Relaxed structures: GaP

Biaxial strain was applied to GaP in the (11-20) plane. Positive strain is tensile. The atoms and the rest of the lattice relaxed, so that the only stress is the imposed one.

GaP (R-3m), relaxed in AM05 (SIESTA):
{"group": "R-3m", "cell": {"a": 3.863, "c": 19.186}, "sites": [["Ga", "6c", 0, 0, 0.4357], ["P", "6c", 0, 0, 0.0578]]}

GaP (R-3m), -1% biaxial strain in the (11-20) plane, relaxed in PBE (VASP):
{"group": "C2/m", "cell": {"a": 6.658, "b": 3.901, "c": 6.745, "beta": 109.21}, "sites": [["Ga", "4i", 0.064, 0.5, 0.6934], ["P", "4i", 0.0569, 0, 0.1731]]}

GaP (R-3m), -1% biaxial strain in the (11-20) plane, relaxed in r2SCAN+D4 (our DFT code):
{"group": "C2/m", "cell": {"a": 6.558, "b": 3.844, "c": 6.654, "beta": 109.18}, "sites": [["Ga", "4i", 0.0639, 0.5, 0.6927], ["P", "4i", 0.057, 0, 0.174]]}

GaP (R-3m), -1% biaxial strain in the (11-20) plane, relaxed in AM05 (SIESTA):
{"group": "C2/m", "cell": {"a": 6.624, "b": 3.881, "c": 6.705, "beta": 109.23}, "sites": [["Ga", "4i", 0.0642, 0.5, 0.6931], ["P", "4i", 0.057, 0, 0.1744]]}

GaP (R-3m), +1% biaxial strain in the (11-20) plane, relaxed in PBE (VASP):
{"group": "C2/m", "cell": {"a": 6.792, "b": 3.866, "c": 6.881, "beta": 109.21}, "sites": [["Ga", "4i", 0.0644, 0.5, 0.6933], ["P", "4i", 0.0582, 0, 0.1714]]}

GaP (R-3m), +1% biaxial strain in the (11-20) plane, relaxed in r2SCAN+D4 (our DFT code):
{"group": "C2/m", "cell": {"a": 6.691, "b": 3.808, "c": 6.788, "beta": 109.18}, "sites": [["Ga", "4i", 0.0643, 0.5, 0.6924], ["P", "4i", 0.0585, 0, 0.1724]]}

GaP (R-3m), +1% biaxial strain in the (11-20) plane, relaxed in AM05 (SIESTA):
{"group": "C2/m", "cell": {"a": 6.758, "b": 3.845, "c": 6.841, "beta": 109.23}, "sites": [["Ga", "4i", 0.0643, 0.5, 0.6928], ["P", "4i", 0.0587, 0, 0.1726]]}

GaP (R-3m), +2% biaxial strain in the (11-20) plane, relaxed in PBEsol (our DFT code):
{"group": "C2/m", "cell": {"a": 6.766, "b": 3.796, "c": 6.865, "beta": 109.18}, "sites": [["Ga", "4i", 0.0645, 0.5, 0.6926], ["P", "4i", 0.0593, 0, 0.1718]]}

GaP (R-3m), +2% biaxial strain in the (11-20) plane, relaxed in PBE (VASP):
{"group": "C2/m", "cell": {"a": 6.859, "b": 3.851, "c": 6.949, "beta": 109.21}, "sites": [["Ga", "4i", 0.0645, 0.5, 0.6934], ["P", "4i", 0.0588, 0, 0.1706]]}

GaP (R-3m), +2% biaxial strain in the (11-20) plane, relaxed in r2SCAN+D4 (our DFT code):
{"group": "C2/m", "cell": {"a": 6.757, "b": 3.793, "c": 6.855, "beta": 109.18}, "sites": [["Ga", "4i", 0.0643, 0.5, 0.6924], ["P", "4i", 0.0592, 0, 0.1716]]}

GaP (R-3m), +2% biaxial strain in the (11-20) plane, relaxed in AM05 (SIESTA):
{"group": "C2/m", "cell": {"a": 6.825, "b": 3.829, "c": 6.909, "beta": 109.23}, "sites": [["Ga", "4i", 0.0644, 0.5, 0.6928], ["P", "4i", 0.0593, 0, 0.1718]]}

GaP (R-3m), +2% biaxial strain in the (11-20) plane, other dimensions held, relaxed in PBEsol (our DFT code):
{"group": "C2/m", "cell": {"a": 6.766, "b": 3.83, "c": 6.865, "beta": 109.18}, "sites": [["Ga", "4i", 0.0644, 0.5, 0.6929], ["P", "4i", 0.0587, 0, 0.172]]}

GaP (R-3m), +2% biaxial strain in the (11-20) plane, other dimensions held, relaxed in PBE (VASP):
{"group": "C2/m", "cell": {"a": 6.859, "b": 3.883, "c": 6.949, "beta": 109.21}, "sites": [["Ga", "4i", 0.0645, 0.5, 0.6936], ["P", "4i", 0.0583, 0, 0.1707]]}

GaP (R-3m), +2% biaxial strain in the (11-20) plane, other dimensions held, relaxed in r2SCAN+D4 (our DFT code):
{"group": "C2/m", "cell": {"a": 6.757, "b": 3.825, "c": 6.855, "beta": 109.18}, "sites": [["Ga", "4i", 0.0643, 0.5, 0.6927], ["P", "4i", 0.0587, 0, 0.1718]]}

GaP (R-3m), +2% biaxial strain in the (11-20) plane, other dimensions held, relaxed in AM05 (SIESTA):
{"group": "C2/m", "cell": {"a": 6.825, "b": 3.863, "c": 6.909, "beta": 109.23}, "sites": [["Ga", "4i", 0.0644, 0.5, 0.6931], ["P", "4i", 0.0588, 0, 0.172]]}
